Zn6SSe5 (P3m1)

This crystal was derived from Cd6SSe5 (P3m1; itself made from CdSe by substitution) by replacing Cd by Zn.

GPAW relaxed the cell in PBE, with GPAW's PBE PAW data sets, plane waves to 550 eV, Gaussian smearing of 0.02 eV. That geometry also served for the hybrid HSE06+D3(BJ) (VASP) and LAK (VASP). A copy was also relaxed with the machine-learned potential PET-OMat-S.

Computing times, on virtual CPUs of a shared server
Method | k-points | One run
PBE (GPAW) | 7×7×1 | 4.1 min on 2 CPUs
LAK (VASP) | 7×7×1 | not given
HSE06+D3(BJ) (VASP) | 4×4×1 | not given
PET-OMat-S | n/a | under 1 s on 1 CPU
One run is the wall time to compute the 12-atom cell from scratch, at fixed geometry with those k-points, plus any analysis of its bands, orbitals and charges, which differs between methods.

The formation energy's elemental references include the S8 molecule.

The crystal is trigonal (P3m1). Its primitive cell in extended XYZ format, in Å:
12
Lattice="0 2.0063 -3.475 0 2.0063 3.475 19.7683 0 0" pbc="T T T"
S 0.811 0 0
Se 14.049 0 0
Se 17.385 2.006 1.158
Se 7.373 0 0
Se 10.711 2.006 1.158
Se 4.036 2.006 1.158
Zn 16.532 0 0
Zn 13.195 2.006 1.158
Zn 9.857 0 0
Zn 6.519 2.006 1.158
Zn 3.174 0 0
Zn 0.107 2.006 1.158

Property | Method and value
Band gap (eV) | PBE gives 1.24, HSE06+D3(BJ) gives 2.37, LAK gives 2.23
Formation energy (eV/atom) | PBE gives −0.719, PET-OMat-S gives −0.721
Volume per atom (Å³) | PBE gives 22.97, PET-OMat-S gives 23.06
Bulk modulus (GPa) | PET-OMat-S gives 57
Harmonic-mean electron mass (m_e) | PBE gives 0.107
Harmonic-mean hole mass (m_e) | PBE gives 0.29
Shear modulus (GPa) | PET-OMat-S gives 27
Debye temperature from elasticity (K) | PET-OMat-S gives 276
Highest TO phonon at Γ (cm⁻¹) | PET-OMat-S gives 302

In PBE the gap is direct; the valence edge is mainly Se p; the conduction edge is mainly Zn s and Se s.

At 0 K, local-orbital AM05 in the program SIESTA finds no imaginary vibration at the zone centre.